Computed properties of TiPTe (Immm)

This crystal was derived from ZrPSe (Immm) by replacing Zr by Ti, then replacing Se by Te.

How was it computed?
r2SCAN: meta-GGA DFT (our DFT code), gave the structure
HSE06: hybrid DFT (our DFT code), relaxed for itself
PBEsol: plane-wave DFT (our DFT code), relaxed for itself
HISS+SOC: hybrid DFT (our DFT code), relaxed for itself

Computing times, on virtual CPUs of a shared AMD EPYC server
Method | k-points | One run
r2SCAN (our DFT code) | 11×11×11 | 88 s on 1 CPU
r2SCAN (VASP) | 11×11×11 | not given
PBEsol (our DFT code) | 11×11×11 | 70 s on 1 CPU
MS0 (VASP) | 11×11×11 | not given
r2SCAN+rVV10 (our DFT code) | 11×11×11 | 72 s on 1 CPU
HSE06 (our DFT code) | 9×9×9 | 57 s on 8 CPUs
HISS+SOC (our DFT code) | 9×9×9 | 3.4 min on 16 CPUs
One run is the wall time to compute the 6-atom cell from scratch, at fixed geometry with those k-points, plus any analysis of its bands, orbitals and charges, which differs between methods.

The formation energy's elemental references include orthorhombic P. HSE06 tends to make a metal's bands too wide and its moments too large, so a GGA is often nearer to measurement. HISS+SOC tends to make a metal's bands too wide and its moments too large, so a GGA is often nearer to measurement. HISS is a doubly range-separated hybrid on PBE, with exact exchange only at middle range. The density of states is a broadened average over interpolated bands, and can be 20% or more from the value at the Fermi level itself.

Where are the atoms?
The crystal is orthorhombic (Immm). Its primitive cell in extended XYZ format, in Å:
6
Lattice="-3.5072 0 0 0 5.072 0 1.7536 -2.536 -6.3825" pbc="T T T"
P 0 1.237 0
P 0 3.835 0
Te 0 2.536 -3.698
Te -1.754 0 -2.684
Ti -1.754 2.536 -1.44
Ti 0 0 -4.943

What does the calculation predict?
Formation energy (eV/atom): r2SCAN gives −0.784, HSE06 gives −0.827, PBEsol gives −0.823
Volume per atom (Å³): r2SCAN gives 18.92, HSE06 gives 18.36, PBEsol gives 18.19, HISS+SOC gives 18.19
Bulk modulus (GPa): HSE06 gives 113, PBEsol gives 106
Density of states at E_F (states/eV per atom): r2SCAN gives 0.11, HSE06 gives 0.08, PBEsol gives 0.11, HISS+SOC gives 0.08
Shear modulus (GPa): HSE06 gives 94, PBEsol gives 88
Debye temperature from elasticity (K): HSE06 gives 484, PBEsol gives 466

It has no band gap in r2SCAN, and the states at the Fermi level are mainly Ti d and Te p. It has none in HSE06 or HISS+SOC either.

What is known of its stability?
At 0 K, r2SCAN finds no imaginary vibration at the zone centre, though the machine-learned potential PET-OMat-S finds it unstable against strain.